Relaxed structures: CaMg4Pd2

Films of CaMg4Pd2 with (001) faces were cut to different thicknesses. Each has the bulk's composition, and bare surfaces. Indices refer to the conventional cell of the ordered crystal (P42/mnm). The in-plane lattice was held at the bulk's, and all atoms relaxed.

CaMg4Pd2 (P42/mnm), relaxed in r2SCAN+rVV10:
{"group": "P4_2/mnm", "cell": {"a": 8.103, "c": 4.436}, "sites": [["Ca", "2a", 0, 0, 0], ["Mg", "8i", 0.0864, 0.335, 0.5], ["Pd", "4f", 0.2328, 0.7672, 0.5]]}

The (001) surface of CaMg4Pd2 (P42/mnm), 4.4 Å film, relaxed in r2SCAN:
14
Lattice="8.1426 0 0 0 8.1426 0 0 0 15.1977" pbc="T T F"
Mg 4.558 1.405 6.355
Mg 6.737 3.584 6.355
Mg 1.405 4.558 6.355
Mg 3.584 6.737 6.355
Ca 0 0 6.778
Pd 2.129 2.129 6.957
Pd 6.013 6.013 6.957
Pd 6.201 1.942 8.241
Pd 1.942 6.201 8.241
Ca 4.071 4.071 8.42
Mg 2.666 0.487 8.843
Mg 0.487 2.666 8.843
Mg 7.656 5.477 8.843
Mg 5.477 7.656 8.843

The (001) surface of CaMg4Pd2 (P42/mnm), 4.4 Å film, relaxed in PBEsol:
14
Lattice="8.1029 0 0 0 8.1029 0 0 0 15.1977" pbc="T T F"
Mg 4.55 1.392 6.349
Mg 6.711 3.553 6.349
Mg 1.392 4.55 6.349
Mg 3.553 6.711 6.349
Ca 0 0 6.816
Pd 2.117 2.117 6.937
Pd 5.986 5.986 6.937
Pd 6.168 1.935 8.26
Pd 1.935 6.168 8.26
Ca 4.051 4.051 8.382
Mg 2.66 0.499 8.849
Mg 0.499 2.66 8.849
Mg 7.604 5.443 8.849
Mg 5.443 7.604 8.849

The (001) surface of CaMg4Pd2 (P42/mnm), 4.4 Å film, relaxed in r2SCAN+rVV10:
14
Lattice="8.1105 0 0 0 8.1105 0 0 0 15.1977" pbc="T T F"
Mg 4.533 1.404 6.343
Mg 6.707 3.578 6.343
Mg 1.404 4.533 6.343
Mg 3.578 6.707 6.343
Ca 0 0 6.766
Pd 2.116 2.116 6.971
Pd 5.995 5.995 6.971
Pd 6.171 1.94 8.227
Pd 1.94 6.171 8.227
Ca 4.055 4.055 8.432
Mg 2.651 0.478 8.855
Mg 0.478 2.651 8.855
Mg 7.633 5.459 8.855
Mg 5.459 7.633 8.855

The (001) surface of CaMg4Pd2 (P42/mnm), 6.6 Å film, relaxed in r2SCAN:
21
Lattice="8.1426 0 0 0 8.1426 0 0 0 17.3954" pbc="T T F"
Mg 4.705 1.34 6.5
Mg 6.803 3.438 6.5
Mg 1.34 4.705 6.5
Mg 3.438 6.803 6.5
Pd 2.114 2.114 6.599
Pd 6.029 6.029 6.599
Ca 0 0 6.711
Mg 2.74 0.707 8.698
Pd 6.257 1.886 8.698
Mg 0.707 2.74 8.698
Ca 4.071 4.071 8.698
Mg 7.436 5.403 8.698
Pd 1.886 6.257 8.698
Mg 5.403 7.436 8.698
Ca 0 0 10.684
Pd 2.114 2.114 10.796
Pd 6.029 6.029 10.796
Mg 4.705 1.34 10.896
Mg 6.803 3.438 10.896
Mg 1.34 4.705 10.896
Mg 3.438 6.803 10.896

The (001) surface of CaMg4Pd2 (P42/mnm), 6.6 Å film, relaxed in PBEsol:
21
Lattice="8.1029 0 0 0 8.1029 0 0 0 17.3954" pbc="T T F"
Mg 4.675 1.343 6.501
Mg 6.76 3.428 6.501
Mg 1.343 4.675 6.501
Mg 3.428 6.76 6.501
Pd 2.098 2.098 6.602
Pd 6.005 6.005 6.602
Ca 0 0 6.744
Mg 2.719 0.696 8.698
Pd 6.226 1.877 8.698
Mg 0.696 2.719 8.698
Ca 4.051 4.051 8.698
Mg 7.407 5.384 8.698
Pd 1.877 6.226 8.698
Mg 5.384 7.407 8.698
Ca 0 0 10.651
Pd 2.098 2.098 10.794
Pd 6.005 6.005 10.794
Mg 4.675 1.343 10.894
Mg 6.76 3.428 10.894
Mg 1.343 4.675 10.894
Mg 3.428 6.76 10.894

The (001) surface of CaMg4Pd2 (P42/mnm), 6.6 Å film, relaxed in r2SCAN+rVV10:
21
Lattice="8.1105 0 0 0 8.1105 0 0 0 17.3954" pbc="T T F"
Mg 4.69 1.332 6.494
Mg 6.778 3.42 6.494
Mg 1.332 4.69 6.494
Mg 3.42 6.778 6.494
Pd 2.106 2.106 6.604
Pd 6.005 6.005 6.604
Ca 0 0 6.714
Mg 2.735 0.705 8.698
Pd 6.231 1.879 8.698
Mg 0.705 2.735 8.698
Ca 4.055 4.055 8.698
Mg 7.405 5.376 8.698
Pd 1.879 6.231 8.698
Mg 5.376 7.405 8.698
Ca 0 0 10.681
Pd 2.106 2.106 10.792
Pd 6.005 6.005 10.792
Mg 4.69 1.332 10.901
Mg 6.778 3.42 10.901
Mg 1.332 4.69 10.901
Mg 3.42 6.778 10.901

The (001) surface of CaMg4Pd2 (P42/mnm), 8.8 Å film, relaxed in r2SCAN:
28
Lattice="8.1426 0 0 0 8.1426 0 0 0 19.5931" pbc="T T F"
Mg 4.677 1.359 6.478
Mg 6.783 3.465 6.478
Mg 1.359 4.677 6.478
Mg 3.465 6.783 6.478
Pd 2.105 2.105 6.639
Pd 6.038 6.038 6.639
Ca 0 0 6.752
Pd 6.259 1.883 8.577
Ca 4.071 4.071 8.612
Pd 1.883 6.259 8.577
Mg 2.71 0.704 8.752
Mg 0.704 2.71 8.752
Mg 7.439 5.432 8.752
Mg 5.432 7.439 8.752
Mg 4.775 1.361 10.841
Mg 6.782 3.368 10.841
Mg 1.361 4.775 10.841
Mg 3.368 6.782 10.841
Ca 0 0 10.981
Pd 2.188 2.188 11.016
Pd 5.954 5.954 11.016
Ca 4.071 4.071 12.841
Pd 6.176 1.967 12.954
Pd 1.967 6.176 12.954
Mg 2.712 0.606 13.115
Mg 0.606 2.712 13.115
Mg 7.537 5.431 13.115
Mg 5.431 7.537 13.115

The (001) surface of CaMg4Pd2 (P42/mnm), 8.8 Å film, relaxed in PBEsol:
28
Lattice="8.1029 0 0 0 8.1029 0 0 0 19.5931" pbc="T T F"
Mg 4.649 1.359 6.478
Mg 6.744 3.454 6.478
Mg 1.359 4.649 6.478
Mg 3.454 6.744 6.478
Pd 2.087 2.087 6.649
Pd 6.016 6.016 6.649
Ca 0 0 6.778
Pd 6.226 1.877 8.58
Ca 4.051 4.051 8.61
Pd 1.877 6.226 8.58
Mg 2.688 0.694 8.761
Mg 0.694 2.688 8.761
Mg 7.409 5.415 8.761
Mg 5.415 7.409 8.761
Mg 4.746 1.363 10.832
Mg 6.74 3.357 10.832
Mg 1.363 4.746 10.832
Mg 3.357 6.74 10.832
Ca 0 0 10.983
Pd 2.174 2.174 11.014
Pd 5.929 5.929 11.014
Ca 4.051 4.051 12.815
Pd 6.139 1.964 12.944
Pd 1.964 6.139 12.944
Mg 2.693 0.598 13.115
Mg 0.598 2.693 13.115
Mg 7.505 5.41 13.115
Mg 5.41 7.505 13.115

The (001) surface of CaMg4Pd2 (P42/mnm), 8.8 Å film, relaxed in r2SCAN+rVV10:
28
Lattice="8.1105 0 0 0 8.1105 0 0 0 19.5931" pbc="T T F"
Mg 4.663 1.351 6.472
Mg 6.759 3.447 6.472
Mg 1.351 4.663 6.472
Mg 3.447 6.759 6.472
Pd 2.096 2.096 6.643
Pd 6.014 6.014 6.643
Ca 0 0 6.753
Pd 6.234 1.877 8.58
Ca 4.055 4.055 8.615
Pd 1.877 6.234 8.58
Mg 2.705 0.704 8.753
Mg 0.704 2.705 8.753
Mg 7.407 5.406 8.753
Mg 5.406 7.407 8.753
Mg 4.759 1.351 10.84
Mg 6.76 3.352 10.84
Mg 1.351 4.759 10.84
Mg 3.352 6.76 10.84
Ca 0 0 10.978
Pd 2.178 2.178 11.013
Pd 5.932 5.932 11.013
Ca 4.055 4.055 12.84
Pd 6.152 1.959 12.95
Pd 1.959 6.152 12.95
Mg 2.704 0.608 13.122
Mg 0.608 2.704 13.122
Mg 7.503 5.406 13.122
Mg 5.406 7.503 13.122

The (001) surface of CaMg4Pd2 (P42/mnm), 11.0 Å film, relaxed in r2SCAN:
35
Lattice="8.1426 0 0 0 8.1426 0 0 0 21.7908" pbc="T T F"
Mg 4.681 1.357 6.471
Mg 6.785 3.461 6.471
Mg 1.357 4.681 6.471
Mg 3.461 6.785 6.471
Pd 2.115 2.115 6.635
Pd 6.028 6.028 6.635
Ca 0 0 6.762
Pd 6.258 1.885 8.6
Ca 4.071 4.071 8.632
Pd 1.885 6.258 8.6
Mg 2.728 0.694 8.732
Mg 0.694 2.728 8.732
Mg 7.449 5.415 8.732
Mg 5.415 7.449 8.732
Ca 0 0 10.895
Mg 4.794 1.361 10.895
Pd 2.209 2.209 10.895
Mg 6.782 3.349 10.895
Mg 1.361 4.794 10.895
Pd 5.934 5.934 10.895
Mg 3.349 6.782 10.895
Mg 2.728 0.694 13.058
Mg 0.694 2.728 13.058
Mg 7.449 5.415 13.058
Mg 5.415 7.449 13.058
Pd 6.258 1.885 13.191
Ca 4.071 4.071 13.159
Pd 1.885 6.258 13.191
Ca 0 0 15.028
Pd 2.115 2.115 15.156
Pd 6.028 6.028 15.156
Mg 4.681 1.357 15.319
Mg 6.785 3.461 15.319
Mg 1.357 4.681 15.319
Mg 3.461 6.785 15.319

The (001) surface of CaMg4Pd2 (P42/mnm), 11.0 Å film, relaxed in PBEsol:
35
Lattice="8.1029 0 0 0 8.1029 0 0 0 21.7908" pbc="T T F"
Mg 4.656 1.355 6.477
Mg 6.748 3.447 6.477
Mg 1.355 4.656 6.477
Mg 3.447 6.748 6.477
Pd 2.098 2.098 6.647
Pd 6.005 6.005 6.647
Ca 0 0 6.802
Pd 6.226 1.877 8.609
Ca 4.051 4.051 8.632
Pd 1.877 6.226 8.609
Mg 2.709 0.688 8.745
Mg 0.688 2.709 8.745
Mg 7.415 5.393 8.745
Mg 5.393 7.415 8.745
Ca 0 0 10.895
Mg 4.769 1.364 10.895
Pd 2.205 2.205 10.895
Mg 6.739 3.334 10.895
Mg 1.364 4.769 10.895
Pd 5.898 5.898 10.895
Mg 3.334 6.739 10.895
Mg 2.709 0.688 13.046
Mg 0.688 2.709 13.046
Mg 7.415 5.393 13.046
Mg 5.393 7.415 13.046
Pd 6.226 1.877 13.182
Ca 4.051 4.051 13.159
Pd 1.877 6.226 13.182
Ca 0 0 14.989
Pd 2.098 2.098 15.144
Pd 6.005 6.005 15.144
Mg 4.656 1.355 15.314
Mg 6.748 3.447 15.314
Mg 1.355 4.656 15.314
Mg 3.447 6.748 15.314

The (001) surface of CaMg4Pd2 (P42/mnm), 11.0 Å film, relaxed in r2SCAN+rVV10:
35
Lattice="8.1105 0 0 0 8.1105 0 0 0 21.7908" pbc="T T F"
Mg 4.667 1.349 6.468
Mg 6.761 3.444 6.468
Mg 1.349 4.667 6.468
Mg 3.444 6.761 6.468
Pd 2.106 2.106 6.642
Pd 6.004 6.004 6.642
Ca 0 0 6.766
Pd 6.232 1.878 8.604
Ca 4.055 4.055 8.637
Pd 1.878 6.232 8.604
Mg 2.721 0.693 8.736
Mg 0.693 2.721 8.736
Mg 7.417 5.39 8.736
Mg 5.39 7.417 8.736
Ca 0 0 10.895
Mg 4.778 1.353 10.895
Pd 2.202 2.202 10.895
Mg 6.757 3.333 10.895
Mg 1.353 4.778 10.895
Pd 5.908 5.908 10.895
Mg 3.333 6.757 10.895
Mg 2.721 0.693 13.055
Mg 0.693 2.721 13.055
Mg 7.417 5.39 13.055
Mg 5.39 7.417 13.055
Pd 6.232 1.878 13.187
Ca 4.055 4.055 13.153
Pd 1.878 6.232 13.187
Ca 0 0 15.025
Pd 2.106 2.106 15.149
Pd 6.004 6.004 15.149
Mg 4.667 1.349 15.322
Mg 6.761 3.444 15.322
Mg 1.349 4.667 15.322
Mg 3.444 6.761 15.322
